Trigonal Li2BiAsTiS6 from first principles

This crystal was built from Li2As2TiS6 (P-3; itself made from K2As2SnS6 by substitution) by replacing 50% of the As by Bi in an ordered pattern.

Method
VASP relaxed the cell in PBEsol, with PBE PAW potentials (Li_sv, S, Ti_sv, As, Bi_d), a 520 eV cutoff, Gaussian smearing of 0.02 eV. That geometry also served for G0W0@PBE (VASP). A copy was also relaxed with the machine-learned potential MACE-MPA-0.

Computing times, on virtual CPUs of a shared server
Method | k-points | One run
PBEsol (VASP) | 5×5×4 | not given
r2SCAN (GPAW) | 5×5×4 | 5.7 min on 4 CPUs
HSE03 (VASP) | 3×3×2 | not given
G0W0@PBE (VASP) | 2×2×2 | not given
MACE-MPA-0 | n/a | under 1 s on 1 CPU
One run is the wall time to compute the 11-atom cell from scratch, at fixed geometry with those k-points, plus any analysis of its bands, orbitals and charges, which differs between methods.

A machine-learned potential finds that this structure, once disturbed, distorts and gains at least 30 meV per atom. The G0W0@PBE gap is rough, as its k-mesh is coarse. Spin-orbit coupling is left out of the properties listed below, though the crystal holds Bi. The formation energy's elemental references include the S8 molecule.

Structure
data_Li2BiAsTiS6
_symmetry_space_group_name_H-M 'P3'
_symmetry_Int_Tables_number 143
_cell_length_a 6.356
_cell_length_b 6.356
_cell_length_c 6.137
_cell_angle_alpha 90
_cell_angle_beta 90
_cell_angle_gamma 120
loop_
_atom_site_label
_atom_site_fract_x
_atom_site_fract_y
_atom_site_fract_z
Li1 0.3333 0.6667 0.4874
Li2 0.6667 0.3333 0.4833
S1 0.3152 0.0091 0.2446
S2 0.3246 0.2827 0.7654
Ti1 0 0 0.0206
Bi1 0.3333 0.6667 0.9934
As1 0.6667 0.3333 0.9855

Properties
Property | PBEsol | G0W0@PBE | MACE-MPA-0
Band gap (eV) | 0.83 | 1.58 | n/a
Formation energy (eV/atom) | −0.829 | n/a | −0.772
Volume per atom (Å³) | 19.52 | n/a | 21.37

In PBEsol the gap is nearly direct; the valence edge is mainly S p; the conduction edge is mainly Ti d.

Stability
At 0 K, PBEsol finds no imaginary vibration at the zone centre, though MACE-MPA-0 finds it unstable against strain.